Relaxed structures: Pd4S

Films of Pd4S with (100) faces were cut to different thicknesses. Each has the bulk's composition, and bare surfaces. The in-plane lattice was held at the bulk's, and all atoms relaxed.

The (100) surface of Pd4S (P-421c), 5.1 Å film, relaxed in PBEsol:
10
Lattice="5.1005 0 0 0 5.5446 0 0 0 17.9247" pbc="T T F"
S 0.24 4.874 6.851
Pd 4.181 3.01 7.437
Pd 3.335 0.237 7.455
Pd 1.651 3.72 8.174
Pd 0.794 1.013 8.258
Pd 3.345 1.759 9.666
Pd 4.201 4.597 9.75
Pd 0.784 2.535 10.47
Pd 1.63 5.306 10.487
S 2.791 3.443 11.074

The (100) surface of Pd4S (P-421c), 7.7 Å film, relaxed in PBEsol:
15
Lattice="5.1005 0 0 0 5.5446 0 0 0 20.4749" pbc="T T F"
S 0.603 4.891 6.798
Pd 4.241 1.03 7.191
Pd 3.807 3.708 7.186
Pd 1.258 3.303 8.365
Pd 1.585 0.582 8.461
Pd 3.907 2.126 9.543
Pd 4.04 5.06 9.457
S 2.55 3.686 10.237
Pd 1.193 2.126 10.932
Pd 1.061 5.06 11.018
Pd 3.516 0.582 12.013
Pd 3.842 3.303 12.11
Pd 0.859 1.03 13.284
Pd 1.293 3.708 13.289
S 4.498 4.891 13.677

The (100) surface of Pd4S (P-421c), 10.2 Å film, relaxed in PBEsol:
20
Lattice="5.1005 0 0 0 5.5446 0 0 0 23.025" pbc="T T F"
Pd 3.889 3.707 6.987
Pd 3.433 1.06 7.062
S 0.21 5.418 7.354
Pd 1.515 3.758 8.299
Pd 1.523 0.97 8.922
Pd 4.33 2.398 9.281
Pd 4.098 5.148 9.334
S 2.316 2.768 10.257
Pd 1.075 4.576 11.085
Pd 3.116 0.911 11.454
Pd 0.565 1.861 11.571
Pd 3.625 3.741 11.94
S 4.866 0.004 12.768
Pd 1.779 0.374 13.744
Pd 1.548 3.169 13.691
Pd 4.073 1.802 14.103
Pd 4.065 4.558 14.726
S 2.76 2.899 15.671
Pd 0.883 1.712 15.963
Pd 1.339 4.61 16.038
